Relaxed structures: LaYAl2O6

Hydrostatic pressure was applied to LaYAl2O6. The atoms and the lattice relaxed at each pressure.

LaYAl2O6 (P4/mmm), at 5 GPa, relaxed in PBEsol (VASP):
{"group": "P4/mmm", "cell": {"a": 3.697, "c": 7.39}, "sites": [["Al", "2g", 0, 0, 0.2545], ["La", "1c", 0.5, 0.5, 0], ["O", "1a", 0, 0, 0], ["O", "1b", 0, 0, 0.5], ["O", "4i", 0, 0.5, 0.257], ["Y", "1d", 0.5, 0.5, 0.5]]}

LaYAl2O6 (P4/mmm), at 10 GPa, relaxed in PBEsol (VASP):
{"group": "P4/mmm", "cell": {"a": 3.672, "c": 7.339}, "sites": [["Al", "2g", 0, 0, 0.2543], ["La", "1c", 0.5, 0.5, 0], ["O", "1a", 0, 0, 0], ["O", "1b", 0, 0, 0.5], ["O", "4i", 0, 0.5, 0.257], ["Y", "1d", 0.5, 0.5, 0.5]]}

LaYAl2O6 (P4/mmm), at 20 GPa, relaxed in PBEsol (VASP):
{"group": "P4/mmm", "cell": {"a": 3.628, "c": 7.249}, "sites": [["Al", "2g", 0, 0, 0.254], ["La", "1c", 0.5, 0.5, 0], ["O", "1a", 0, 0, 0], ["O", "1b", 0, 0, 0.5], ["O", "4i", 0, 0.5, 0.2572], ["Y", "1d", 0.5, 0.5, 0.5]]}
